Crystal record: V4Cr5 (I4/mmm)

The starting structure is a calculated one from the Alexandria database (agm005537000).

Method
We optimised the atoms and lattice with plane-wave r2SCAN in our DFT code, keeping the symmetry. We then ran the hybrid HSE06 (our DFT code) on the result. For comparison we relaxed it with PBEsol (our DFT code) and the machine-learned potential PET-OMat-S.

Computing times, on virtual CPUs of a shared AMD EPYC server
Method | k-points | One run
r2SCAN (our DFT code) | 11×11×11 | 78 s on 1 CPU
r2SCAN (VASP) | 11×11×11 | not given
PBEsol (our DFT code) | 11×11×11 | 61 s on 1 CPU
r2SCAN+rVV10 (our DFT code) | 11×11×11 | 60 s on 1 CPU
mBEEF (VASP) | 11×11×11 | not given
HSE06 (our DFT code) | 10×10×10 | 61 s on 16 CPUs
HISS (our DFT code) | 10×10×10 | 69 s on 16 CPUs
PET-OMat-S | n/a | under 1 s on 1 CPU
PBEsol+DMFT (w2dynamics) | 12×12×12 | not given
One run is the wall time to compute the 9-atom cell from scratch, at fixed geometry with those k-points, plus any analysis of its bands, orbitals and charges, which differs between methods. DMFT's k-points and times are for primitive cells, which can have fewer atoms, and one run covers its bands and all the iterations of its loop.

The properties listed below are for a state with no moment on Cr. HSE06 tends to make a metal's bands too wide and its moments too large, so a GGA is often nearer to measurement. The density of states is a broadened average over interpolated bands, and can be 20% or more from the value at the Fermi level itself.

Structure
The crystal is tetragonal (I4/mmm). Its primitive cell in POSCAR format:
V4Cr5
1.0
0 0 -2.8809
4.3416 -4.3416 -1.4405
-4.3416 -4.3416 1.4405
V Cr
4 5
Direct
0.6744 0.3256 0.6744
0.3256 0.6744 0.3256
0 0.6744 0.6744
0 0.3256 0.3256
0 0 0
0.6659 0 0.3318
0.3341 0 0.6682
0.3341 0.3318 0
0.6659 0.6682 0

Properties
Formation energy (eV/atom): r2SCAN gives 0.085, PBEsol gives −0.064, PET-OMat-S gives −0.051
Volume per atom (Å³): r2SCAN gives 12.07, PBEsol gives 11.84, PET-OMat-S gives 12.29
Bulk modulus (GPa): PBEsol gives 242, PET-OMat-S gives 208
Density of states at E_F (states/eV per atom): r2SCAN gives 0.74, HSE06 gives 0.59, PBEsol gives 0.72
Shear modulus (GPa): PBEsol gives 82, PET-OMat-S gives 58
Debye temperature from elasticity (K): PBEsol gives 495, PET-OMat-S gives 420

It has no band gap in r2SCAN, and the states at the Fermi level are mainly Cr d and V d. It has none in HSE06 or HISS either. Dynamical mean-field theory (PBEsol+DMFT in w2dynamics; U = 4.5 eV and J = 0.7 eV on Cr d; U = 4.9 eV and J = 0.64 eV on V d) describes the paramagnet at 600 K. Such results depend on U and J. The paramagnet is a Fermi liquid. It has a mass enhancement of 1.2 and no large unscreened d moment.

Stability
At 0 K, PBEsol finds no imaginary vibration at the zone centre. In r2SCAN it is unstable against its elements.